Relaxed structures: AlGaAs2

In AlGaAs2, one Al atom in 8 was replaced by Si, Sn or Hg. All runs used one cell of 32 atoms, in which the atoms and the lattice relaxed.

AlGaAs2 (I-4m2), relaxed in PBE (GPAW):
{"group": "I-4m2", "cell": {"a": 8.141, "c": 11.482}, "sites": [["Al", "8i", 0, 0.2506, 0.3748], ["As", "2c", 0, 0.5, 0.25], ["As", "2d", 0, 0.5, 0.75], ["As", "4e", 0, 0, 0.2514], ["As", "8g", 0.2488, 0.2488, 0.5], ["Ga", "8i", 0, 0.2496, 0.8751]]}

Si substituting for Al in AlGaAs2 (I-4m2), 1 in 8, spin-polarized, relaxed in PBE (GPAW):
32
Lattice="-5.7701 0.0036 -5.7701 -5.7775 0 5.7775 -0.0035 11.4549 -0.0035" pbc="T T T"
As -4.353 7.122 -4.353
As -4.325 1.427 -4.325
As -7.216 10.032 -4.312
Ga -5.754 2.866 -2.887
Al -2.889 5.694 -2.889
Ga -8.659 5.761 -2.881
Al -5.789 8.589 -2.893
Ga -2.887 11.45 -2.887
As -4.343 10.013 -1.453
As -7.222 1.432 -1.444
As -1.443 1.443 -1.443
As -4.319 4.299 -1.436
As -1.43 7.115 -1.43
As -7.213 7.183 -1.436
As -10.09 10.032 -1.438
Al -5.774 0.003 0.003
Ga 0 0 0
Ga -8.664 2.866 0.023
Al -2.882 2.867 -0.015
Ga -5.776 5.732 0.002
Si -0.014 5.717 -0.014
Al -8.67 8.589 -0.011
Ga -2.886 8.594 0.015
As -1.423 4.329 1.41
As -4.335 7.164 1.442
As -7.23 10.013 1.435
As -4.324 1.45 1.453
As -7.213 4.299 1.459
Al -2.889 0.005 2.888
Al -5.792 2.867 2.896
Ga -5.763 8.594 2.891
As -4.367 4.329 4.355

Sn substituting for Al in AlGaAs2 (I-4m2), 1 in 8, relaxed in PBE (GPAW):
32
Lattice="-5.806 0.0019 -5.806 -5.8042 0 5.8042 -0.002 11.5687 -0.002" pbc="T T T"
As -4.354 1.439 -4.354
As -4.261 7.331 -4.261
As -7.258 10.126 -4.343
Ga -2.901 0.007 -2.901
Ga -5.791 2.851 -2.871
Al -2.903 5.751 -2.903
Al -5.818 8.715 -2.873
As -1.548 7.32 -1.548
As -10.147 10.126 -1.453
As -7.251 1.4 -1.447
As -1.449 1.459 -1.449
As -4.343 4.333 -1.446
As -7.253 7.251 -1.449
As -4.381 10.155 -1.45
Al -5.804 0.005 0.001
Ga -8.675 2.851 0.013
Al -2.932 2.856 -0.012
Ga -5.807 5.784 -0.003
Sn -0.007 5.79 -0.007
Al -8.678 8.715 -0.014
Ga -2.941 8.718 0.009
Ga -0.002 11.567 -0.002
As -4.357 1.421 1.447
As -4.362 7.237 1.442
As -7.254 10.155 1.423
As -1.535 4.239 1.524
As -7.251 4.333 1.461
Al -5.817 2.856 2.872
Ga -2.906 5.817 2.898
Ga -5.795 8.718 2.863
Al -2.904 11.559 2.9
As -4.281 4.239 4.27

Hg substituting for Al in AlGaAs2 (I-4m2), 1 in 8, relaxed in PBE (GPAW):
32
Lattice="-5.7651 -0.0009 -5.7651 -5.749 0 5.749 0.0008 11.6352 0.0008" pbc="T T T"
Hg -5.751 5.835 -5.751
As -4.326 1.455 -4.326
As -7.203 10.175 -4.317
As -4.245 7.373 -4.245
Ga -2.881 0.004 -2.881
Ga -5.772 2.886 -2.859
Ga -8.636 5.836 -2.887
Al -2.887 5.818 -2.887
Al -5.749 8.748 -2.868
As -1.506 7.345 -1.506
As -10.066 10.175 -1.454
As -7.188 1.4 -1.439
As -1.441 1.469 -1.441
As -4.307 4.358 -1.444
As -7.194 7.289 -1.445
As -4.345 10.214 -1.437
Al -5.752 0.002 -0.003
Ga -8.608 2.886 -0.023
Al -2.908 2.879 0.004
Ga -5.759 5.813 -0.01
Al -8.617 8.748 0
Ga -2.897 8.754 -0.02
Ga -0.002 11.631 -0.002
As -4.325 1.418 1.424
As -7.193 4.358 1.442
As -4.319 7.277 1.43
As -7.186 10.214 1.404
As -1.505 4.262 1.493
Al -5.745 2.879 2.841
Ga -5.769 8.754 2.852
Al -2.878 11.629 2.871
As -4.256 4.262 4.244
